Relaxed structures: RuAl2

Films of RuAl2 with (100) faces were cut to different thicknesses. Each has the bulk's composition, and bare surfaces. The in-plane lattice was held at the bulk's, and all atoms relaxed.

The (100) surface of RuAl2 (I4/mmm), 6.2 Å film, relaxed in r2SCAN (VASP):
12
Lattice="8.4326 0 0 0 3.122 0 0 0 17.6833" pbc="T T F"
Al 1.534 1.561 6.542
Al 6.899 1.561 6.542
Ru 4.216 1.561 6.681
Ru 0 0 7.885
Al 2.937 0 8.108
Al 5.496 0 8.108
Al 1.279 1.561 9.575
Al 7.153 1.561 9.575
Ru 4.216 1.561 9.799
Ru 0 0 11.002
Al 2.682 0 11.141
Al 5.75 0 11.141

The (100) surface of RuAl2 (I4/mmm), 6.2 Å film, relaxed in PBEsol (Quantum ESPRESSO):
12
Lattice="8.4104 0 0 0 3.1227 0 0 0 17.6833" pbc="T T F"
Al 1.536 1.561 6.502
Al 6.874 1.561 6.502
Ru 4.205 1.561 6.676
Ru 0 0 7.874
Al 2.93 0 8.108
Al 5.481 0 8.108
Al 1.275 1.561 9.575
Al 7.135 1.561 9.575
Ru 4.205 1.561 9.81
Ru 0 0 11.008
Al 2.669 0 11.181
Al 5.742 0 11.181

The (100) surface of RuAl2 (I4/mmm), 9.4 Å film, relaxed in r2SCAN (VASP):
18
Lattice="8.4326 0 0 0 3.122 0 0 0 20.8055" pbc="T T F"
Al 1.525 1.561 6.535
Al 6.907 1.561 6.535
Ru 4.216 1.561 6.659
Ru 0 0 7.962
Al 2.926 0 8.078
Al 5.507 0 8.078
Al 1.345 1.561 9.582
Al 7.087 1.561 9.582
Ru 4.216 1.561 9.691
Ru 0 0 11.114
Al 2.871 0 11.223
Al 5.562 0 11.223
Al 1.29 1.561 12.728
Al 7.142 1.561 12.728
Ru 4.216 1.561 12.843
Ru 0 0 14.147
Al 2.691 0 14.271
Al 5.742 0 14.271

The (100) surface of RuAl2 (I4/mmm), 9.4 Å film, relaxed in PBEsol (Quantum ESPRESSO):
18
Lattice="8.4104 0 0 0 3.1227 0 0 0 20.8055" pbc="T T F"
Al 1.519 1.561 6.487
Al 6.892 1.561 6.487
Ru 4.205 1.561 6.651
Ru 0 0 7.94
Al 2.916 0 8.058
Al 5.494 0 8.058
Al 1.332 1.561 9.582
Al 7.078 1.561 9.582
Ru 4.205 1.561 9.686
Ru 0 0 11.119
Al 2.873 0 11.224
Al 5.538 0 11.224
Al 1.289 1.561 12.747
Al 7.121 1.561 12.747
Ru 4.205 1.561 12.866
Ru 0 0 14.154
Al 2.687 0 14.319
Al 5.724 0 14.319

The (100) surface of RuAl2 (I4/mmm), 12.5 Å film, relaxed in r2SCAN (VASP):
24
Lattice="8.4326 0 0 0 3.122 0 0 0 23.9278" pbc="T T F"
Al 1.521 1.561 6.522
Al 6.912 1.561 6.522
Ru 4.216 1.561 6.639
Ru 0 0 7.964
Al 2.927 0 8.056
Al 5.505 0 8.056
Al 1.331 1.561 9.584
Al 7.101 1.561 9.584
Ru 4.216 1.561 9.67
Ru 0 0 11.168
Al 2.866 0 11.19
Al 5.566 0 11.19
Al 1.35 1.561 12.738
Al 7.083 1.561 12.738
Ru 4.216 1.561 12.759
Ru 0 0 14.258
Al 2.885 0 14.344
Al 5.548 0 14.344
Al 1.289 1.561 15.872
Al 7.144 1.561 15.872
Ru 4.216 1.561 15.964
Ru 0 0 17.288
Al 2.695 0 17.406
Al 5.737 0 17.406

The (100) surface of RuAl2 (I4/mmm), 12.5 Å film, relaxed in PBEsol (Quantum ESPRESSO):
24
Lattice="8.4104 0 0 0 3.1227 0 0 0 23.9278" pbc="T T F"
Al 1.525 1.561 6.497
Al 6.886 1.561 6.497
Ru 4.205 1.561 6.647
Ru 0 0 7.957
Al 2.916 0 8.063
Al 5.495 0 8.063
Al 1.326 1.561 9.582
Al 7.084 1.561 9.582
Ru 4.205 1.561 9.674
Ru 0 0 11.171
Al 2.857 0 11.19
Al 5.554 0 11.19
Al 1.349 1.561 12.738
Al 7.062 1.561 12.738
Ru 4.205 1.561 12.756
Ru 0 0 14.254
Al 2.879 0 14.345
Al 5.531 0 14.345
Al 1.289 1.561 15.864
Al 7.121 1.561 15.864
Ru 4.205 1.561 15.971
Ru 0 0 17.281
Al 2.681 0 17.431
Al 5.73 0 17.431

The (100) surface of RuAl2 (I4/mmm), 15.6 Å film, relaxed in r2SCAN (VASP):
30
Lattice="8.4326 0 0 0 3.122 0 0 0 27.05" pbc="T T F"
Al 1.525 1.561 6.503
Al 6.907 1.561 6.503
Ru 4.216 1.561 6.639
Ru 0 0 7.956
Al 2.927 0 8.056
Al 5.506 0 8.056
Al 1.331 1.561 9.576
Al 7.101 1.561 9.576
Ru 4.216 1.561 9.672
Ru 0 0 11.179
Al 2.863 0 11.187
Al 5.569 0 11.187
Al 1.342 1.561 12.743
Al 7.091 1.561 12.743
Ru 4.216 1.561 12.752
Ru 0 0 14.298
Al 2.875 0 14.307
Al 5.558 0 14.307
Al 1.353 1.561 15.863
Ru 4.216 1.561 15.871
Al 7.08 1.561 15.863
Ru 0 0 17.378
Al 2.885 0 17.474
Al 5.548 0 17.474
Al 1.289 1.561 18.994
Al 7.143 1.561 18.994
Ru 4.216 1.561 19.094
Ru 0 0 20.411
Al 2.691 0 20.547
Al 5.742 0 20.547

The (100) surface of RuAl2 (I4/mmm), 15.6 Å film, relaxed in PBEsol (Quantum ESPRESSO):
30
Lattice="8.4104 0 0 0 3.1227 0 0 0 27.05" pbc="T T F"
Al 1.525 1.561 6.479
Al 6.885 1.561 6.479
Ru 4.205 1.561 6.638
Ru 0 0 7.938
Al 2.917 0 8.053
Al 5.493 0 8.053
Al 1.323 1.561 9.574
Al 7.088 1.561 9.574
Ru 4.205 1.561 9.67
Ru 0 0 11.178
Al 2.853 0 11.183
Al 5.557 0 11.183
Al 1.337 1.561 12.742
Ru 4.205 1.561 12.744
Al 7.074 1.561 12.742
Ru 0 0 14.306
Al 2.869 0 14.308
Al 5.542 0 14.308
Al 1.352 1.561 15.867
Ru 4.205 1.561 15.872
Al 7.058 1.561 15.867
Ru 0 0 17.38
Al 2.883 0 17.476
Al 5.528 0 17.476
Al 1.288 1.561 18.997
Al 7.122 1.561 18.997
Ru 4.205 1.561 19.112
Ru 0 0 20.412
Al 2.68 0 20.571
Al 5.731 0 20.571
